Relaxed structures: Ca6SSe3Te2

In Ca6SSe3Te2, a fraction x of the Ca atoms was replaced by Sr. Every composition used one cell of 12 atoms with 6 of these sites, and the atoms and the lattice relaxed.

Ca6SSe3Te2 (C2/m), relaxed in SG4 (VASP):
{"group": "C2/m", "cell": {"a": 18.438, "b": 4.222, "c": 8.482, "beta": 103.26}, "sites": [["Ca", "4i", 0.0032, 0.5, 0.2612], ["Ca", "4i", 0.1606, 0, 0.0944], ["Ca", "4i", 0.1616, 0, 0.5695], ["S", "2c", 0, 0, 0.5], ["Se", "2a", 0, 0, 0], ["Se", "4i", 0.1669, 0.5, 0.3365], ["Te", "4i", 0.1671, 0.5, 0.8332]]}

SrCa5SSe3Te2 (Cm), relaxed in PBEsol (Quantum ESPRESSO):
{"group": "Cm", "cell": {"a": 18.615, "b": 4.26, "c": 8.572, "beta": 103.26}, "sites": [["Ca", "2a", 0.0036, 0.5, 0.2639], ["Ca", "2a", 0.1613, 0, 0.5692], ["Ca", "2a", 0.3384, 0.5, 0.9043], ["Ca", "2a", 0.3397, 0.5, 0.432], ["Ca", "2a", 0.4959, 0, 0.7383], ["S", "2a", 0.4998, 0.5, 0.5004], ["Se", "2a", 0.1666, 0.5, 0.3456], ["Se", "2a", 0.3338, 0, 0.663], ["Se", "2a", 0.4966, 0.5, 0.9974], ["Sr", "2a", 0.1612, 0, 0.094], ["Te", "2a", 0.1665, 0.5, 0.8229], ["Te", "2a", 0.3366, 0, 0.1691]]}

SrCa5SSe3Te2 (Cm), relaxed in r2SCAN (VASP):
{"group": "Cm", "cell": {"a": 18.879, "b": 4.319, "c": 8.688, "beta": 103.25}, "sites": [["Ca", "2a", 0.0039, 0.5, 0.2613], ["Ca", "2a", 0.1603, 0, 0.5677], ["Ca", "2a", 0.1614, 0, 0.0953], ["Ca", "2a", 0.3386, 0.5, 0.431], ["Ca", "2a", 0.4967, 0, 0.7367], ["S", "2a", 0.0003, 0, 0.4997], ["Se", "2a", 0.0034, 0, 0.0027], ["Se", "2a", 0.1656, 0.5, 0.3368], ["Se", "2a", 0.3341, 0, 0.6549], ["Sr", "2a", 0.3388, 0.5, 0.9063], ["Te", "2a", 0.1634, 0.5, 0.8302], ["Te", "2a", 0.3336, 0, 0.1775]]}

SrCa5SSe3Te2 (Cm), relaxed in SG4 (VASP):
{"group": "Cm", "cell": {"a": 18.627, "b": 4.262, "c": 8.579, "beta": 103.26}, "sites": [["Ca", "2a", 0.0038, 0.5, 0.264], ["Ca", "2a", 0.1613, 0, 0.5691], ["Ca", "2a", 0.3383, 0.5, 0.9041], ["Ca", "2a", 0.3396, 0.5, 0.432], ["Ca", "2a", 0.4958, 0, 0.7383], ["S", "2a", 0.4998, 0.5, 0.5004], ["Se", "2a", 0.1669, 0.5, 0.3458], ["Se", "2a", 0.3335, 0, 0.6629], ["Se", "2a", 0.4965, 0.5, 0.9975], ["Sr", "2a", 0.1612, 0, 0.094], ["Te", "2a", 0.1665, 0.5, 0.823], ["Te", "2a", 0.3366, 0, 0.1689]]}

Sr4Ca2SSe3Te2 (C2/m), relaxed in PBEsol (Quantum ESPRESSO):
{"group": "C2/m", "cell": {"a": 19.035, "b": 4.401, "c": 8.839, "beta": 103.34}, "sites": [["Ca", "4i", 0.0033, 0.5, 0.2601], ["S", "2c", 0, 0, 0.5], ["Se", "2a", 0, 0, 0], ["Se", "4i", 0.1631, 0.5, 0.3343], ["Sr", "4i", 0.1608, 0, 0.5696], ["Sr", "4i", 0.1613, 0, 0.0938], ["Te", "4i", 0.1631, 0.5, 0.8312]]}

Sr4Ca2SSe3Te2 (C2/m), relaxed in r2SCAN (VASP):
{"group": "C2/m", "cell": {"a": 19.305, "b": 4.463, "c": 8.96, "beta": 103.34}, "sites": [["Ca", "4i", 0.0032, 0.5, 0.2596], ["S", "2c", 0, 0, 0.5], ["Se", "2a", 0, 0, 0], ["Se", "4i", 0.1626, 0.5, 0.334], ["Sr", "4i", 0.1607, 0, 0.5692], ["Sr", "4i", 0.1612, 0, 0.0934], ["Te", "4i", 0.163, 0.5, 0.8306]]}

Sr4Ca2SSe3Te2 (C2/m), relaxed in SG4 (VASP):
{"group": "C2/m", "cell": {"a": 19.054, "b": 4.404, "c": 8.848, "beta": 103.34}, "sites": [["Ca", "4i", 0.0034, 0.5, 0.2602], ["S", "2c", 0, 0, 0.5], ["Se", "2a", 0, 0, 0], ["Se", "4i", 0.1632, 0.5, 0.3344], ["Sr", "4i", 0.1608, 0, 0.5696], ["Sr", "4i", 0.1614, 0, 0.0939], ["Te", "4i", 0.1631, 0.5, 0.8313]]}

Sr5CaSSe3Te2 (Cm), relaxed in PBEsol (Quantum ESPRESSO):
{"group": "Cm", "cell": {"a": 19.237, "b": 4.422, "c": 8.88, "beta": 103.3}, "sites": [["Ca", "2a", 0.0033, 0.5, 0.2599], ["S", "2a", 0.4997, 0.5, 0.4923], ["Se", "2a", 0.0006, 0, 0.0085], ["Se", "2a", 0.1629, 0.5, 0.3339], ["Se", "2a", 0.3328, 0, 0.6634], ["Sr", "2a", 0.1609, 0, 0.5687], ["Sr", "2a", 0.162, 0, 0.0948], ["Sr", "2a", 0.3375, 0.5, 0.4285], ["Sr", "2a", 0.3393, 0.5, 0.9077], ["Sr", "2a", 0.4969, 0, 0.7397], ["Te", "2a", 0.1671, 0.5, 0.8334], ["Te", "2a", 0.3371, 0, 0.1692]]}

Sr5CaSSe3Te2 (Cm), relaxed in r2SCAN (VASP):
{"group": "Cm", "cell": {"a": 19.51, "b": 4.485, "c": 9.003, "beta": 103.3}, "sites": [["Ca", "2a", 0.0032, 0.5, 0.2595], ["S", "2a", 0.4998, 0.5, 0.4924], ["Se", "2a", 0.0004, 0, 0.0083], ["Se", "2a", 0.1625, 0.5, 0.3337], ["Se", "2a", 0.3333, 0, 0.6636], ["Sr", "2a", 0.161, 0, 0.5685], ["Sr", "2a", 0.1618, 0, 0.0945], ["Sr", "2a", 0.3377, 0.5, 0.4287], ["Sr", "2a", 0.3393, 0.5, 0.9081], ["Sr", "2a", 0.497, 0, 0.74], ["Te", "2a", 0.1669, 0.5, 0.8328], ["Te", "2a", 0.3371, 0, 0.1699]]}

Sr5CaSSe3Te2 (Cm), relaxed in SG4 (VASP):
{"group": "Cm", "cell": {"a": 19.256, "b": 4.425, "c": 8.889, "beta": 103.31}, "sites": [["Ca", "2a", 0.4967, 0, 0.74], ["S", "2a", 0.0004, 0, 0.508], ["Se", "2a", 0.1674, 0.5, 0.3366], ["Se", "2a", 0.337, 0, 0.666], ["Se", "2a", 0.4994, 0.5, 0.9913], ["Sr", "2a", 0.0031, 0.5, 0.2603], ["Sr", "2a", 0.1606, 0, 0.0923], ["Sr", "2a", 0.1626, 0, 0.5716], ["Sr", "2a", 0.3379, 0.5, 0.9051], ["Sr", "2a", 0.3392, 0.5, 0.4313], ["Te", "2a", 0.163, 0.5, 0.831], ["Te", "2a", 0.3328, 0, 0.1664]]}

Sr6SSe3Te2 (C2/m), relaxed in SG4 (VASP):
{"group": "C2/m", "cell": {"a": 19.441, "b": 4.451, "c": 8.942, "beta": 103.28}, "sites": [["S", "2c", 0, 0, 0.5], ["Se", "2a", 0, 0, 0], ["Se", "4i", 0.1671, 0.5, 0.3362], ["Sr", "4i", 0.0031, 0.5, 0.2602], ["Sr", "4i", 0.1615, 0, 0.0934], ["Sr", "4i", 0.1626, 0, 0.5708], ["Te", "4i", 0.1669, 0.5, 0.8332]]}
